Relaxed structures: CoNi2Si6

Films of CoNi2Si6 with (10-10) faces were cut to different thicknesses. Each has the bulk's composition, and bare surfaces. Indices refer to the conventional cell of the ordered crystal (P-3m1). On the cubic axes of the simpler crystal in which Co and Ni aren't told apart, (10-10) is of the type {211}. The in-plane lattice was held at the bulk's, and all atoms relaxed.

CoNi2Si6 (P-3m1), relaxed in PBEsol (VASP):
{"group": "P-3m1", "cell": {"a": 3.783, "c": 9.24}, "sites": [["Co", "1a", 0, 0, 0], ["Ni", "2d", "1/3", "2/3", 0.3341], ["Si", "2c", 0, 0, 0.245], ["Si", "2d", "1/3", "2/3", 0.0783], ["Si", "2d", "1/3", "2/3", 0.5851]]}

The (10-10) surface of CoNi2Si6 (P-3m1), 6.6 Å film, relaxed in PBEsol (VASP):
18
Lattice="3.7833 0 0 0 9.2399 0 0 0 18.4607" pbc="T T F"
Ni 0 3.098 6.544
Si 0 5.41 6.559
Si 0 0.774 6.667
Si 1.892 2.249 7.509
Si 1.892 6.898 7.469
Co 1.892 9.18 7.617
Si 0 3.856 8.646
Si 0 8.466 8.721
Ni 0 6.153 8.777
Si 1.892 0.774 9.739
Ni 1.892 3.087 9.684
Si 1.892 5.383 9.814
Co 0 0.06 10.844
Si 0 2.342 10.991
Si 0 6.991 10.952
Si 1.892 8.466 11.794
Si 1.892 3.83 11.902
Ni 1.892 6.142 11.917

The (10-10) surface of CoNi2Si6 (P-3m1), 9.8 Å film, relaxed in PBEsol (VASP):
27
Lattice="3.7833 0 0 0 9.2399 0 0 0 21.7371" pbc="T T F"
Si 0 5.361 6.536
Ni 0 3.061 6.566
Si 0 0.74 6.661
Si 1.892 6.866 7.442
Si 1.892 2.227 7.528
Co 1.892 9.156 7.606
Si 0 3.842 8.649
Si 0 8.442 8.694
Ni 0 6.127 8.751
Si 1.892 0.707 9.733
Ni 1.892 3.063 9.738
Si 1.892 5.398 9.811
Si 0 2.264 10.843
Co 0 0 10.869
Si 0 6.976 10.894
Si 1.892 3.842 11.926
Ni 1.892 6.177 11.999
Si 1.892 8.533 12.004
Si 0 0.798 13.043
Ni 0 3.113 12.986
Si 0 5.398 13.088
Co 1.892 0.084 14.131
Si 1.892 7.012 14.209
Si 1.892 2.374 14.296
Si 0 8.5 15.076
Si 0 3.878 15.202
Ni 0 6.179 15.171

The (10-10) surface of CoNi2Si6 (P-3m1), 13.1 Å film, relaxed in PBEsol (VASP):
36
Lattice="3.7833 0 0 0 9.2399 0 0 0 25.0135" pbc="T T F"
Si 0 5.376 6.545
Ni 0 3.077 6.58
Si 0 0.758 6.666
Si 1.892 6.871 7.435
Si 1.892 2.234 7.526
Co 1.892 9.164 7.616
Si 0 3.836 8.667
Si 0 8.435 8.68
Ni 0 6.122 8.768
Si 1.892 0.701 9.74
Ni 1.892 3.051 9.757
Si 1.892 5.382 9.8
Si 0 2.252 10.841
Si 0 6.965 10.896
Co 0 9.234 10.868
Si 1.892 3.835 11.928
Ni 1.892 6.149 11.997
Si 1.892 8.502 11.966
Si 0 0.738 13.048
Ni 0 3.091 13.017
Si 0 5.405 13.086
Co 1.892 0.006 14.146
Si 1.892 2.275 14.118
Si 1.892 6.988 14.172
Si 0 3.858 15.214
Ni 0 6.188 15.257
Si 0 8.539 15.274
Ni 1.892 3.118 16.246
Si 1.892 0.804 16.334
Si 1.892 5.404 16.346
Co 0 0.076 17.397
Si 0 7.005 17.488
Si 0 2.369 17.579
Si 1.892 8.482 18.348
Ni 1.892 6.163 18.433
Si 1.892 3.864 18.469
